Relaxed structures from a DFT study of interstitial Ni in La2O3 (P-3m1)

They can include metastable forms and reference structures, such as a clean host or a free molecule. Learned potentials proposed many of the starting structures, and made any amorphous part.

A periodic cell (La48NiO72, charge +3, atomic moments summing to 0.9 μB), relaxed in r2SCAN:
121
Lattice="-11.8058 -6.8161 0 0 -13.6322 0 -7.8705 0 12.2532" pbc="T T T"
O -9.962 -16.948 0.015
O -5.785 -16.935 0.002
O -11.8 -13.651 0.017
O -3.946 -13.644 0.011
O -1.926 -10.252 0.029
O -9.831 -10.217 0.001
O -5.913 -10.21 0.005
O -4.035 -6.768 0.038
O -2.025 -3.441 0.014
O -11.718 -6.775 0.06
O -7.883 -6.663 0.595
La -7.869 -17.699 0.74
La -11.805 -18.178 1.541
La -9.894 -14.729 1.516
La -5.841 -14.727 1.515
La -11.835 -11.393 1.512
La -7.877 -11.382 1.526
La -3.913 -11.385 1.52
La -9.895 -8.064 1.498
La -5.869 -8.066 1.5
La -1.96 -7.975 1.525
La -3.935 -4.54 1.523
La -1.98 -1.148 1.521
O -7.866 -15.895 2.091
O -11.816 -15.918 2.204
O -9.848 -12.493 2.173
O -5.904 -12.488 2.171
O -1.949 -12.504 2.169
O -11.849 -9.129 2.164
O -7.88 -9.134 2.173
O -3.91 -9.119 2.171
O -9.632 -5.656 2.241
O -1.993 -5.699 2.163
O -6.122 -5.647 2.224
O -3.924 -2.287 2.195
Ni -7.878 -5.947 2.428
O -5.919 -14.79 3.948
O -9.874 -7.955 3.929
O -5.895 -7.956 3.933
O -7.876 -4.817 3.906
O -3.96 -4.581 3.932
O -11.781 -18.22 3.953
O -13.763 -14.793 3.974
O -9.808 -14.798 3.953
O -11.813 -11.385 3.954
O -7.883 -11.379 3.982
O -3.94 -11.38 3.962
O -13.792 -7.96 3.961
La -7.859 -15.997 4.541
La -13.786 -19.326 4.619
La -11.784 -15.923 4.619
La -13.77 -12.516 4.609
La -9.848 -12.519 4.622
La -5.916 -12.512 4.621
La -11.838 -9.12 4.624
La -7.894 -9.098 4.607
La -3.93 -9.113 4.624
La -3.942 -2.296 4.617
La -9.915 -5.735 4.792
La -5.823 -5.723 4.771
O -13.773 -17.083 6.138
O -11.796 -13.655 6.114
O -13.792 -10.215 6.113
O -9.864 -10.22 6.139
O -5.907 -10.238 6.144
O -11.831 -6.825 6.141
O -3.935 -6.806 6.091
O -9.745 -3.471 6.071
O -5.978 -3.451 6.053
O -7.849 -13.682 6.154
O -7.878 -6.884 6.162
O -15.752 -6.806 6.168
La -15.75 -18.179 7.617
La -13.707 -14.757 7.564
La -9.786 -14.756 7.627
La -15.717 -11.389 7.63
La -11.797 -11.353 7.628
La -7.889 -11.356 7.612
La -13.813 -7.958 7.638
La -5.971 -7.968 7.6
La -11.824 -4.543 7.641
La -5.91 -1.127 7.626
La -9.869 -7.978 7.67
La -7.877 -4.541 7.661
O -15.732 -15.891 8.239
O -11.753 -15.912 8.254
O -13.757 -12.494 8.272
O -9.844 -12.5 8.291
O -5.89 -12.482 8.325
O -15.768 -9.124 8.289
O -11.861 -9.082 8.331
O -7.91 -9.108 8.31
O -13.805 -5.671 8.335
O -9.85 -5.688 8.285
O -5.902 -5.682 8.262
O -7.836 -2.274 8.344
O -17.752 -14.747 10.019
O -13.717 -14.74 9.996
O -9.796 -14.752 10.11
O -15.735 -11.389 10.063
O -11.801 -11.35 10.095
O -7.895 -11.366 10.066
O -9.886 -7.947 10.123
O -11.799 -4.542 10.062
O -7.879 -4.547 10.109
O -17.664 -7.935 10.151
O -13.85 -7.94 10.15
O -15.747 -18.129 10.391
La -15.727 -15.689 10.546
La -17.825 -19.317 10.703
La -11.765 -15.886 10.721
La -17.722 -12.5 10.733
La -13.749 -12.496 10.733
La -9.855 -12.484 10.747
La -15.758 -9.198 10.712
La -7.909 -9.085 10.745
La -13.674 -5.691 10.708
La -11.839 -9.098 10.75
La -9.835 -5.675 10.751
La -7.86 -2.282 10.753
O -15.742 -13.644 12.145

A periodic cell (La48NiO72, charge -2), relaxed in r2SCAN:
121
Lattice="-11.8058 -6.8161 0 0 -13.6322 0 -7.8705 0 12.2532" pbc="T T T"
O -11.793 -13.645 0.021
O -7.938 -13.615 0.009
O -9.817 -10.265 0.009
O -5.958 -10.205 0.021
O -1.928 -10.169 0.041
O -7.862 -6.838 0.011
O -5.926 -3.469 0.041
O -3.921 -13.663 0.095
O -11.706 -6.831 0.062
O -1.907 -3.521 0.063
La -11.8 -18.19 1.477
La -9.83 -14.774 1.517
La -5.876 -14.808 1.479
La -11.815 -11.385 1.533
La -7.894 -11.366 1.511
La -3.921 -11.389 1.469
La -5.906 -7.976 1.499
La -1.944 -7.989 1.525
La -9.842 -7.936 1.509
La -7.832 -4.552 1.501
La -3.903 -4.566 1.484
La -1.949 -1.156 1.459
O -5.915 -12.518 2.119
O -1.953 -12.508 2.133
O -3.934 -9.108 2.149
O -3.909 -2.307 2.145
O -11.783 -15.918 2.196
O -7.866 -15.912 2.154
O -9.842 -12.516 2.21
O -11.789 -9.11 2.168
O -7.876 -9.094 2.174
O -9.813 -5.663 2.167
O -5.874 -5.709 2.163
O -1.954 -5.725 2.212
O -11.808 -18.201 3.94
O -5.871 -14.799 3.904
O -3.939 -11.394 3.892
O -13.766 -7.959 3.904
O -5.903 -7.977 3.934
O -9.836 -7.942 3.938
O -7.828 -4.555 3.932
O -13.77 -14.814 3.979
O -9.816 -14.79 3.957
O -11.802 -11.37 3.988
O -7.86 -11.367 3.952
O -3.914 -4.565 3.958
La -13.778 -19.325 4.577
La -11.777 -15.929 4.633
La -7.855 -15.91 4.624
La -13.755 -12.536 4.634
La -9.827 -12.525 4.642
La -5.901 -12.537 4.577
La -11.799 -9.088 4.612
La -7.885 -9.092 4.602
La -3.94 -9.132 4.602
La -9.813 -5.664 4.593
La -5.879 -5.707 4.597
La -3.907 -2.289 4.589
O -11.771 -13.668 6.002
O -7.764 -13.646 6.035
O -9.791 -3.501 6.03
O -13.84 -17.128 6.083
O -13.781 -10.172 6.099
O -9.813 -10.162 6.081
O -5.866 -10.245 6.094
O -11.818 -6.854 6.103
O -3.977 -6.862 6.086
O -7.852 -6.832 6.101
O -5.896 -3.405 6.114
O -3.92 -0.017 6.091
La -15.728 -18.208 7.622
La -13.784 -14.833 7.607
La -15.761 -11.353 7.617
La -11.769 -11.35 7.616
La -7.781 -11.339 7.607
La -13.771 -7.98 7.626
La -9.816 -7.972 7.617
La -5.891 -7.952 7.62
La -11.8 -4.653 7.605
La -7.872 -4.541 7.614
La -5.917 -1.156 7.62
La -9.945 -14.724 7.728
O -11.809 -16.113 8.154
O -13.855 -12.465 8.201
O -9.667 -12.416 8.158
O -15.77 -15.949 8.286
O -5.875 -12.528 8.293
O -15.737 -9.089 8.289
O -11.788 -9.065 8.291
O -7.852 -9.085 8.281
O -13.784 -5.716 8.298
O -9.811 -5.71 8.277
O -5.904 -5.695 8.275
O -7.869 -2.287 8.265
Ni -12.188 -13.446 9.124
O -15.741 -18.211 10.089
O -17.724 -14.779 10.07
O -15.767 -11.355 10.078
O -7.858 -11.374 10.088
O -17.682 -7.964 10.077
O -9.81 -7.953 10.073
O -13.773 -7.949 10.09
O -11.798 -4.567 10.083
O -7.857 -4.586 10.061
O -9.666 -14.886 10.207
O -13.904 -14.831 10.159
O -11.824 -11.234 10.172
La -11.799 -15.826 10.646
La -9.915 -12.566 10.643
La -17.722 -19.334 10.742
La -15.792 -15.949 10.748
La -17.706 -12.526 10.74
La -15.721 -9.092 10.742
La -7.876 -9.118 10.741
La -13.761 -5.672 10.745
La -9.834 -5.679 10.737
La -13.825 -12.478 10.802
La -11.789 -9.041 10.753
La -7.787 -2.341 10.753
O -17.724 -17.049 12.247
O -11.773 -6.81 12.252

A periodic cell (La24NiO36, charge -2), relaxed in r2SCAN:
61
Lattice="7.8705 0 -6.1266 -3.9353 6.8161 -6.1266 3.9353 6.8161 6.1266" pbc="T T T"
O 1.909 5.648 -8.258
O 3.889 9.095 -8.176
O 5.849 5.63 -8.138
La 3.853 4.519 -7.598
La 1.933 7.928 -7.598
La 5.872 7.942 -7.413
O 5.775 3.343 -6.108
O 7.824 6.737 -6.088
O 0.238 6.768 -6.095
O 3.826 6.804 -6.063
O 5.771 10.215 -6.031
O -2.486 7.616 -5.768
La 3.985 2.269 -4.665
La 1.93 5.701 -4.608
La 5.851 5.652 -4.609
La -0.142 8.993 -4.588
La 3.84 9.089 -4.586
La 7.795 9.14 -4.619
La 5.769 12.426 -4.559
La 7.89 2.219 -4.472
La -1.97 5.71 -4.461
O 3.901 4.527 -3.971
O 7.77 4.497 -3.986
O 5.84 7.942 -3.989
O 5.876 1.117 -3.891
O -0.013 4.551 -3.894
O 1.868 7.998 -3.893
O 3.789 11.311 -3.916
O 7.847 11.348 -3.886
O -1.893 8 -3.481
O 9.703 5.635 -2.37
O -0.067 2.268 -2.251
O 3.969 2.311 -2.222
O 1.92 5.712 -2.173
O 5.851 5.691 -2.187
O 7.75 9.075 -2.193
O 1.903 12.528 -2.248
O 3.89 9.079 -2.129
O 0.006 9.093 -1.945
La 1.99 1.212 -1.734
La 9.73 7.911 -1.607
La -0.088 11.366 -1.577
La -0.022 4.509 -1.473
La 3.874 4.551 -1.511
La 7.821 4.556 -1.511
La 1.93 7.943 -1.469
La 5.839 7.935 -1.487
La 3.856 11.384 -1.476
O 1.957 3.633 -0.077
O 7.772 6.747 -0.058
Ni 11.606 6.721 -0.064
O 5.847 3.423 0.01
O 3.877 6.764 -0.044
O 5.834 10.279 -0.023
O 2.043 10.322 0.063
La 1.886 5.663 1.442
La 5.812 5.634 1.472
La 3.874 9.137 1.468
O 5.876 7.966 1.939
O 3.864 4.455 2.121
O 1.888 7.991 2.054

A periodic cell (La24NiO36, charge +3, atomic moments summing to 1 μB), relaxed in r2SCAN:
61
Lattice="7.8705 0 -6.1266 -3.9353 6.8161 -6.1266 3.9353 6.8161 6.1266" pbc="T T T"
O 6.034 5.232 -8.267
O 2.039 5.603 -8.341
O 4.017 9.059 -8.208
La 5.904 7.761 -7.705
La 1.987 7.902 -7.589
La 3.85 4.503 -7.42
O 4.027 6.707 -6.199
O 7.853 0.04 -6.106
O 1.935 3.474 -6.092
O 0.003 6.802 -6.128
O 1.989 10.2 -6.114
O 6.027 10.327 -6.02
O 5.889 3.317 -5.872
La -1.948 5.785 -4.965
La 7.745 9.025 -4.747
La -0.015 9.059 -4.647
La 3.916 9.064 -4.632
La 5.916 12.453 -4.585
La 4.008 2.244 -4.544
La 7.869 2.255 -4.517
La 1.874 5.612 -4.525
La 5.87 5.605 -4.538
O -0.206 4.447 -4.084
O 7.962 4.573 -3.993
O 1.971 7.917 -3.996
O 3.935 11.329 -3.959
O 5.942 1.082 -3.86
O 3.895 4.528 -3.898
O -1.979 7.828 -3.926
O 5.881 7.901 -3.943
O 8.398 11.083 -3.812
Ni -1.772 3.513 -3.079
O -0.263 2.579 -2.204
O 9.864 5.785 -2.214
O -0.083 9.027 -2.216
O 3.978 9.062 -2.173
O 1.948 12.576 -2.177
O 3.934 2.23 -2.132
O 1.948 5.65 -2.135
O 5.941 5.636 -2.112
O 7.878 9.05 -2.001
La 1.897 1.223 -1.61
La 5.921 7.923 -1.559
La 1.958 7.996 -1.565
La 0.016 11.296 -1.577
La 3.912 11.359 -1.573
La 3.958 4.505 -1.466
La 7.927 4.53 -1.492
La 9.809 7.915 -1.288
La 0.187 4.614 -1.109
O 1.93 10.229 -0.295
O 1.984 3.325 -0.03
O 0.055 6.874 0.035
O 8.017 6.704 0.105
O 3.863 6.841 0.08
La 4.071 9.061 1.22
La 5.931 5.658 1.497
La 2.045 5.812 1.603
O 3.919 4.538 2.124
O 5.876 7.979 2.153
O 1.996 8.5 2.286

A periodic cell (La24NiO36, charge +1, atomic moments summing to 0.9 μB), relaxed in r2SCAN:
61
Lattice="7.8705 0 -6.1266 -3.9353 6.8161 -6.1266 3.9353 6.8161 6.1266" pbc="T T T"
Ni 3.95 5.881 -8.956
O 2.126 5.632 -8.399
O 5.771 5.674 -8.399
O 3.933 9.067 -8.309
La 1.973 7.937 -7.61
La 5.927 7.978 -7.642
La 3.944 4.318 -7.017
O 7.771 6.788 -6.159
O 5.981 3.383 -6.145
O 0.143 6.759 -6.129
O 3.923 6.854 -6.105
O 5.813 10.182 -6.135
La -1.814 5.712 -4.791
La 5.783 12.522 -4.788
La 7.871 2.248 -4.619
La 5.963 5.737 -4.56
La 3.95 9.096 -4.625
La 0.026 9.15 -4.602
La 7.859 9.165 -4.587
La 3.914 2.17 -4.491
La 1.957 5.762 -4.547
O 7.889 11.506 -4.365
O 3.947 4.52 -4.093
O -1.903 7.97 -4.027
O 3.915 11.384 -3.973
O 5.883 1.114 -3.944
O 7.877 4.541 -3.937
O 0.023 4.589 -3.947
O 1.963 8.005 -3.918
O 5.943 7.983 -3.928
O -0.017 2.343 -2.228
O 1.977 5.719 -2.155
O 5.889 5.683 -2.17
O 3.956 9.094 -2.19
O 7.869 9.195 -2.15
O 3.93 2.273 -2.13
O 9.817 5.689 -2.111
O 0.009 9.141 -2.129
O 1.986 12.512 -2.095
La 4 11.364 -1.566
La 1.895 1.188 -1.495
La 7.848 4.505 -1.523
La -0.038 4.594 -1.527
La 3.918 4.557 -1.505
La 1.987 8.006 -1.483
La 5.899 7.957 -1.497
La 9.873 7.99 -1.546
La 0.005 11.404 -1.476
O -0.028 0.211 -0.139
O 5.878 3.413 -0.002
O 1.962 3.482 -0.025
O 3.955 6.813 0.003
O 2.105 10.22 -0.026
O 5.853 10.159 -0.006
O 7.819 6.86 0.061
La 1.956 5.68 1.52
La 5.868 5.699 1.528
La 3.92 9.118 1.488
O 1.924 7.962 2.138
O 3.918 4.582 2.216
O 5.865 7.944 2.224

A periodic cell (La24NiO36, charge +4), relaxed in HSE06:
61
Lattice="7.8705 0 -6.1266 -3.9353 6.8161 -6.1266 3.9353 6.8161 6.1266" pbc="T T T"
Ni 3.936 6.818 -9.194
O 2.44 5.954 -8.286
O 5.43 5.954 -8.286
O 3.937 8.546 -8.286
La 3.93 4.431 -7.285
La 1.874 8.013 -7.286
La 6.004 8.008 -7.286
O 1.931 3.511 -6.183
O 7.8 6.74 -6.18
O 2.071 10.204 -6.18
O 5.905 3.413 -6.129
O 0.002 6.818 -6.127
O 5.905 10.226 -6.129
O 3.937 6.816 -5.734
La 7.875 2.388 -4.969
La -1.869 5.62 -4.972
La 5.802 12.444 -4.97
La 4.039 2.176 -4.508
La 2.017 5.676 -4.509
La 5.884 5.726 -4.506
La -0.135 9.051 -4.509
La 3.909 9.05 -4.51
La 7.907 9.225 -4.509
O 6.371 0.868 -3.973
O -2.437 7.68 -3.974
O 7.871 11.905 -3.974
O 3.954 4.447 -3.917
O 7.858 4.446 -3.935
O -0.078 4.608 -3.936
O 1.876 7.986 -3.917
O 5.979 8.018 -3.917
O 4.029 11.399 -3.935
O 4.017 2.212 -2.193
O -0.016 2.37 -2.215
O 9.766 5.62 -2.216
O -0.093 9.053 -2.194
O 7.885 9.189 -2.193
O 2.06 12.468 -2.212
O 1.946 5.654 -2.112
O 5.937 5.676 -2.11
O 3.923 9.123 -2.112
La 1.921 1.145 -1.621
La 7.838 4.414 -1.617
La -0.099 4.643 -1.62
La 9.859 7.91 -1.621
La 0.03 11.402 -1.623
La 4.07 11.401 -1.62
La 3.932 4.529 -1.483
La 1.954 7.963 -1.482
La 5.919 7.96 -1.484
O 3.938 6.819 0
O 7.94 6.892 0.048
O 1.867 10.247 0.049
O 2 3.31 0.051
La 1.952 5.675 1.477
La 5.918 5.671 1.48
La 3.937 9.107 1.478
O 3.948 4.512 2.107
O 1.934 7.959 2.108
O 5.928 7.982 2.107
O 3.935 6.819 5.729

A periodic cell (La24NiO36, charge +3, net moment 1 μB), relaxed in HSE06:
61
Lattice="7.8705 0 -6.1266 -3.9353 6.8161 -6.1266 3.9353 6.8161 6.1266" pbc="T T T"
O 3.965 9.039 -8.362
O 5.847 5.658 -8.3
O 1.889 5.666 -8.22
La 3.902 4.5 -7.655
La 2.061 7.925 -7.722
La 5.817 7.908 -7.493
O 5.946 10.148 -6.222
O 5.974 3.331 -6.096
O -3.853 6.826 -6.063
O 3.834 6.887 -6.147
O -0.049 6.978 -5.535
La 0.024 9.578 -5.427
La 3.971 2.23 -4.652
La 1.948 5.566 -4.736
La 5.985 5.641 -4.659
La 7.884 2.27 -4.646
La -2.073 5.57 -4.646
La 3.878 9.035 -4.603
La 7.842 9.057 -4.6
La 5.89 12.478 -4.629
O 3.952 4.519 -4.057
O 5.902 1.117 -3.953
O -0.051 4.486 -4.025
O 5.865 7.937 -4.02
O 3.967 11.292 -3.958
O 7.894 4.508 -3.936
O -1.768 7.942 -3.892
O 1.708 7.989 -3.947
O 7.794 11.319 -3.924
Ni -0.03 7.672 -3.723
O 1.935 5.708 -2.327
O 5.949 5.686 -2.258
O 0.007 2.244 -2.193
O 9.9 5.656 -2.16
O -0.021 8.787 -2.241
O 3.887 9.007 -2.216
O 7.872 9.055 -2.161
O 1.998 12.461 -2.142
O 3.937 2.307 -1.887
La 3.936 4.735 -1.749
La 1.874 1.084 -1.56
La -0.02 4.538 -1.571
La 5.911 7.926 -1.554
La 0.003 11.213 -1.624
La 3.915 11.215 -1.578
La 7.912 4.515 -1.539
La 9.844 7.933 -1.533
La 2 7.894 -1.365
O 3.936 6.786 -0.121
O 1.852 10.162 -0.085
O 1.872 3.513 -0.011
O 6.033 3.506 -0.017
O 0.022 6.727 0.032
O 7.87 6.801 0.046
O 5.873 10.185 -0.013
La 1.933 5.692 1.539
La 5.993 5.706 1.505
La 3.957 9.06 1.521
O 3.978 4.544 2.091
O 1.972 7.951 2.14
O 5.944 7.956 2.192

A periodic cell (La24NiO36, charge +2, net moment 2 μB), relaxed in HSE06:
61
Lattice="7.8705 0 -6.1266 -3.9353 6.8161 -6.1266 3.9353 6.8161 6.1266" pbc="T T T"
Ni 3.936 6.817 -9.192
O 2.193 5.806 -8.289
O 5.678 5.816 -8.289
O 3.931 8.827 -8.286
La 3.938 4.442 -7.444
La 1.874 8.003 -7.446
La 5.995 8.009 -7.447
O 1.986 3.442 -6.166
O 7.836 6.816 -6.169
O 1.98 10.192 -6.166
O 5.904 3.411 -6.128
O 0.002 6.818 -6.127
O 5.903 10.225 -6.128
O 3.936 6.811 -5.876
La 7.87 2.378 -4.813
La -1.873 5.633 -4.812
La 5.811 12.442 -4.811
La 2.017 5.687 -4.553
La 5.875 5.719 -4.554
La 3.917 9.044 -4.555
La 4.013 2.2 -4.548
La -0.1 9.062 -4.549
La 7.896 9.193 -4.549
O 6.128 1.002 -3.97
O -2.192 7.829 -3.968
O 7.875 11.626 -3.973
O 3.949 4.484 -3.927
O 7.853 4.513 -3.946
O -0.016 4.579 -3.947
O 1.911 7.972 -3.929
O 5.95 7.994 -3.931
O 3.97 11.358 -3.948
O 3.953 2.241 -2.185
O -0.013 2.336 -2.203
O 9.793 5.641 -2.198
O -0.033 9.093 -2.182
O 7.89 9.123 -2.184
O 2.026 12.479 -2.2
O 1.956 5.679 -2.137
O 5.913 5.672 -2.137
O 3.941 9.101 -2.14
La 1.919 1.133 -1.577
La 7.846 4.443 -1.582
La -0.077 4.62 -1.582
La 9.869 7.917 -1.577
La 0.02 11.406 -1.576
La 4.037 11.39 -1.581
La 3.925 4.537 -1.495
La 5.917 7.948 -1.495
La 1.969 7.966 -1.495
O 1.952 3.378 0.037
O 3.937 6.818 -0.001
O 7.904 6.819 0.037
O 1.955 10.259 0.035
La 1.955 5.687 1.492
La 5.903 5.669 1.492
La 3.947 9.099 1.491
O 3.931 4.534 2.137
O 1.959 7.963 2.133
O 5.916 7.957 2.134
O 3.937 6.826 5.871

A periodic cell (La24NiO36, charge +1, net moment 1 μB), relaxed in HSE06:
61
Lattice="7.8705 0 -6.1266 -3.9353 6.8161 -6.1266 3.9353 6.8161 6.1266" pbc="T T T"
Ni 4.745 6.364 -9.413
O 1.979 5.654 -8.311
O 3.95 9.151 -8.226
O 5.783 5.771 -7.872
La 1.987 7.94 -7.638
La 3.855 4.45 -7.477
La 5.954 8.1 -7.474
O 5.892 3.301 -6.116
O 0.054 6.864 -6.103
O 6.031 10.317 -6.129
O 3.729 6.9 -5.98
La -1.764 5.571 -5.235
La 3.965 2.228 -4.592
La 7.864 2.31 -4.606
La 1.954 5.729 -4.57
La 5.867 5.707 -4.641
La 3.851 9.047 -4.622
La -0.064 9.082 -4.592
La 7.9 9.145 -4.555
La 5.918 12.489 -4.639
O 3.919 4.528 -4.012
O -0.093 4.595 -3.979
O 7.83 4.58 -3.998
O 5.898 7.975 -4.03
O 3.933 11.353 -3.998
O 5.928 1.118 -3.942
O -2.03 7.837 -3.858
O 1.895 7.973 -3.896
O 7.986 11.472 -3.859
O -0.008 2.325 -2.202
O 3.941 2.276 -2.187
O 5.861 5.685 -2.216
O 9.788 5.704 -2.213
O -0.028 9.133 -2.181
O 3.923 9.052 -2.223
O 7.841 9.081 -2.156
O 1.934 5.65 -2.137
O 1.995 12.494 -2.03
La 1.945 1.219 -1.575
La 4.019 11.29 -1.649
La -0.08 11.394 -1.589
La 3.929 4.535 -1.527
La -0.079 4.575 -1.549
La 7.83 4.598 -1.534
La 5.87 7.932 -1.536
La 1.932 7.955 -1.495
La 9.84 7.971 -1.511
O 5.844 10.201 -0.068
O 1.941 3.304 0.033
O 5.834 3.443 0.025
O 3.95 6.834 -0.003
O 7.855 6.794 0.001
O 11.767 6.82 -0.021
O 0.077 6.942 0.026
O 2.006 10.158 0.008
La 1.931 5.728 1.491
La 5.884 5.67 1.512
La 3.932 9.087 1.503
O 3.906 4.574 2.156
O 5.898 7.941 2.171
O 1.975 7.976 2.189

A periodic cell (La24NiO36), relaxed in HSE06:
61
Lattice="7.8705 0 -6.1266 -3.9353 6.8161 -6.1266 3.9353 6.8161 6.1266" pbc="T T T"
O 2.023 5.709 -8.279
O 5.899 5.68 -8.306
O 3.904 9.075 -8.337
La 5.928 7.956 -7.672
La 3.965 4.515 -7.643
La 1.963 7.968 -7.634
Ni 5.923 11.052 -6.884
O 5.869 3.409 -6.15
O 0.044 6.832 -6.098
O 3.965 6.805 -6.081
O -3.789 6.867 -6.135
O 5.927 9.62 -5.839
La 3.924 2.291 -4.623
La 7.889 2.274 -4.625
La -1.964 5.693 -4.611
La 1.933 5.681 -4.618
La 5.816 5.708 -4.647
La 3.968 9.042 -4.568
La 0.036 9.079 -4.608
La 5.946 12.538 -4.552
La 7.85 9.011 -4.548
O 5.9 1.152 -3.996
O -0.021 4.524 -3.95
O 3.881 4.529 -3.971
O 7.796 4.563 -3.991
O 1.965 7.931 -3.95
O -1.94 7.975 -3.975
O 7.882 11.334 -3.956
O 4.003 11.354 -3.983
O 5.917 7.878 -3.814
O 2.158 12.594 -2.253
O 3.937 2.274 -2.18
O 1.915 5.669 -2.183
O 5.724 5.708 -2.182
O 0.058 9.104 -2.195
O 3.921 9.096 -2.156
O -0.026 2.268 -2.142
O 9.856 5.58 -2.088
O 7.894 9.063 -2.128
La 7.553 4.538 -1.626
La 0.357 11.373 -1.62
La 1.971 1.177 -1.514
La -0.036 4.545 -1.503
La 3.834 4.537 -1.504
La 1.972 7.919 -1.5
La 9.837 7.901 -1.476
La 5.879 7.972 -1.469
La 4.037 11.345 -1.513
O 5.891 3.407 -0.09
O 2.033 10.286 -0.067
O 1.966 3.443 0.013
O 0.005 6.824 -0.001
O 3.851 6.832 0.012
O 7.747 6.861 -0.002
O 5.887 10.252 -0.049
La 5.997 5.734 1.466
La 3.899 9.076 1.541
La 1.985 5.635 1.567
O 4.043 4.569 2.131
O 5.874 8 2.146
O 1.983 7.875 2.242

A periodic cell (La24NiO36, charge -1, net moment 1 μB), relaxed in HSE06:
61
Lattice="7.8705 0 -6.1266 -3.9353 6.8161 -6.1266 3.9353 6.8161 6.1266" pbc="T T T"
O 1.96 5.648 -8.293
O 5.822 5.666 -8.283
O 3.906 9.009 -8.268
La 3.913 4.501 -7.651
La 1.934 7.917 -7.614
La 5.867 7.93 -7.61
O 5.857 3.392 -6.098
O 7.691 6.714 -6.109
O 0.008 6.83 -6.133
O 3.901 6.788 -6.061
O 5.833 10.165 -6.066
O 1.958 3.496 -6.043
La 7.821 2.179 -4.608
La 3.982 2.271 -4.615
La -2.022 5.679 -4.611
La 2.02 5.736 -4.577
La 5.867 5.66 -4.619
La -0.024 9.031 -4.601
La 3.955 9.095 -4.573
La 7.867 9.062 -4.626
La 5.849 12.465 -4.615
O 7.827 11.332 -3.974
O 5.881 1.08 -3.928
O 7.742 4.394 -3.895
O 3.912 4.535 -3.922
O -0.004 4.741 -3.861
O -1.988 7.93 -3.931
O 5.908 7.949 -3.945
O 1.972 7.984 -3.947
O 3.911 11.349 -3.925
O 5.945 5.646 -2.256
O 7.918 9.066 -2.197
O 3.946 2.257 -2.139
O 0.009 2.405 -2.116
O 9.743 5.567 -2.101
O 1.987 5.721 -2.11
O -0.027 9.059 -2.094
O 3.953 9.083 -2.13
O 1.982 12.508 -2.123
La 9.904 7.893 -1.598
La 1.951 1.15 -1.533
La 3.973 4.538 -1.509
La 5.953 7.883 -1.529
La 1.955 7.995 -1.516
La 0.005 11.377 -1.512
La 3.922 11.367 -1.492
La 7.781 4.459 -1.445
La -0.028 4.644 -1.448
O 4.416 6.549 -0.222
O 5.912 3.381 -0.043
O 7.867 6.816 0.007
O 11.771 6.823 0.009
O 1.972 10.384 0.022
O 1.926 3.372 0.105
Ni 3.205 7.229 0.925
La 1.827 5.369 1.646
La 5.845 5.726 1.592
La 4.094 9.37 1.624
O 1.93 7.942 2.137
O 3.944 4.391 2.22
O 5.998 8.041 2.201

A periodic cell (La24NiO36, charge -2), relaxed in HSE06:
61
Lattice="7.8705 0 -6.1266 -3.9353 6.8161 -6.1266 3.9353 6.8161 6.1266" pbc="T T T"
O 5.932 5.603 -8.393
O 1.978 5.65 -8.325
O 3.935 9.032 -8.302
La 3.941 4.519 -7.707
La 5.847 7.847 -7.647
La 1.954 7.913 -7.633
O 7.809 0.059 -6.157
O 5.912 3.36 -6.158
O 4.001 6.62 -6.238
O -0.035 6.785 -6.164
O 5.911 10.248 -6.213
O 2.152 3.355 -6.116
O 7.789 6.67 -6.089
La 2.018 5.544 -4.677
La -1.918 5.629 -4.678
La 7.867 9.059 -4.691
La 5.961 12.541 -4.653
La 7.881 2.241 -4.63
La 3.958 2.256 -4.624
La 5.923 5.666 -4.628
La 0.04 8.999 -4.615
La 3.845 9.169 -4.546
O 2.028 7.723 -4.121
O 7.89 11.338 -4.055
O 4.059 11.479 -4.101
O 0.034 4.49 -4.025
O -1.986 7.893 -3.995
O 5.905 7.936 -4.025
O 5.916 1.145 -3.923
O 3.989 4.504 -3.917
O 7.864 4.485 -3.941
Ni 1.666 10.478 -3.138
O -0.019 2.255 -2.26
O 7.918 9.076 -2.29
O 3.938 2.257 -2.153
O 1.991 5.65 -2.177
O 5.939 5.655 -2.163
O 9.811 5.674 -2.214
O -0.118 8.936 -2.094
O 4.138 9.015 -2.092
O 1.893 12.597 -2.145
La 2.022 8.038 -1.656
La 0.029 4.518 -1.569
La 9.85 7.937 -1.575
La 3.847 11.327 -1.633
La 1.952 1.161 -1.53
La 3.963 4.534 -1.516
La 7.886 4.47 -1.519
La 6.015 7.916 -1.543
La -0.082 11.313 -1.512
O 1.863 3.377 -0.066
O 5.941 3.359 -0.134
O 3.999 6.79 0.01
O 7.936 6.912 -0.05
O 2.007 10.182 0.049
La 1.92 5.655 1.448
La 3.93 9.031 1.436
La 5.884 5.705 1.459
O 3.82 4.527 2.054
O 1.963 7.914 2.088
O 5.922 7.962 2.147
